Relaxed structures: SrScAgSSe2

In SrScAgSSe2, every Sc atom was replaced by In, La or Lu. Each began in the structure of SrScAgSSe2, and the atoms and the lattice relaxed within its symmetry.

SrInAgSSe2 (Cmcm), unstable to distortion according to a learned potential, relaxed in PBEsol (GPAW):
{"group": "Cmcm", "cell": {"a": 4.062, "b": 12.876, "c": 10.543}, "sites": [["Ag", "4c", 0, 0.4626, 0.75], ["In", "4a", 0, 0, 0], ["S", "4c", 0, 0.0787, 0.75], ["Se", "8f", 0, 0.3558, 0.5401], ["Sr", "4c", 0, 0.2567, 0.25]]}

SrLuAgSSe2 (Cmcm), relaxed in PBEsol (GPAW):
{"group": "Cmcm", "cell": {"a": 4.062, "b": 13.396, "c": 10.148}, "sites": [["Ag", "4c", 0, 0.4736, 0.75], ["Lu", "4a", 0, 0, 0], ["S", "4c", 0, 0.0818, 0.75], ["Se", "8f", 0, 0.3565, 0.5491], ["Sr", "4c", 0, 0.256, 0.25]]}

SrLuAgSSe2 (Cmcm), held on the lattice of SrScAgSSe2, relaxed in r2SCAN (VASP):
{"group": "Cmcm", "cell": {"a": 4.055, "b": 13.472, "c": 10.157}, "sites": [["Ag", "4c", 0, 0.4731, 0.75], ["Lu", "4a", 0, 0, 0], ["S", "4c", 0, 0.0822, 0.75], ["Se", "8f", 0, 0.3569, 0.5489], ["Sr", "4c", 0, 0.2558, 0.25]]}

SrLuAgSSe2 (Cmcm), held on the lattice of SrScAgSSe2, relaxed in PBEsol (GPAW):
{"group": "Cmcm", "cell": {"a": 3.997, "b": 13.274, "c": 10.001}, "sites": [["Ag", "4c", 0, 0.4728, 0.75], ["Lu", "4a", 0, 0, 0], ["S", "4c", 0, 0.083, 0.75], ["Se", "8f", 0, 0.3547, 0.5482], ["Sr", "4c", 0, 0.255, 0.25]]}
